Computed properties of SrGe5Te6 (C2/m)

SrGe5Te6 was modelled from SrSn5Te6 (C2/m) by replacing Sn by Ge.

How was it computed?
The geometry is from HSE06 (VASP, 500 eV cutoff) under symmetry constraints. Single-point runs followed with LAK (VASP). Values from r2SCAN (VASP) and the machine-learned potential PET-OMat-S follow a separate relaxation.

Computing times, on virtual CPUs of a shared Intel Xeon server
Method | k-points | One run
HSE06 (VASP) | 2×2×2 | 5.6 min on 8 CPUs
r2SCAN (VASP) | 4×4×4 | 2.9 min on 6 CPUs
LAK (VASP) | 4×4×4 | 11 min on 2 CPUs
MVS (VASP) | 4×4×4 | 7.8 min on 2 CPUs
r2SCANh (VASP) | 2×2×2 | 2.5 min on 12 CPUs
PET-OMat-S | n/a | under 1 s on 1 CPU
One run is the wall time to compute the 12-atom cell from scratch, at fixed geometry with those k-points, plus any analysis of its bands, orbitals and charges, which differs between methods. Semilocal runs correct the energies, forces and stresses of HSE06 (VASP) for a coarse k-mesh, and a single run's time leaves them out.

A machine-learned potential finds that this structure, once disturbed, distorts and gains at least 15 meV per atom. Spin-orbit coupling is left out of the properties listed below, though the crystal holds Te. The HSE06 k-mesh is coarse, which can put its gap about 0.05 eV off.

Where are the atoms?
The crystal is monoclinic, C2/m (No. 12), with a = 7.582 Å, b = 12.882 Å, c = 7.465 Å, β = 108.7°. Its sites are Sr 2a (0, 0, 0); Ge 2d (0, 1/2, 1/2), 4g (0, 0.3436, 0), 4h (0, 0.1741, 1/2); Te 4i (0.726, 0, 0.248), 8j (0.267, 0.1740, 0.265). Sr has 6 Te at 3.20 to 3.23 Å; Ge has 6 Te at 2.84 to 3.22 Å.

What does the calculation predict?
Band gap (eV): HSE06 gives 1.14, r2SCAN gives 0.86, LAK gives 0.67
Formation energy (eV/atom): HSE06 gives −0.293, r2SCAN gives −0.282, PET-OMat-S gives −0.308
Volume per atom (Å³): HSE06 gives 28.78, r2SCAN gives 29.18, PET-OMat-S gives 29.63
Harmonic-mean electron mass (m_e): HSE06 gives 0.127

In HSE06 the gap is indirect; the valence edge is mainly Te p and Ge s; the conduction edge is mainly Ge p.

What is known of its stability?
At 0 K, PET-OMat-S finds it unstable, with imaginary vibration at the zone centre (down to 86i cm⁻¹).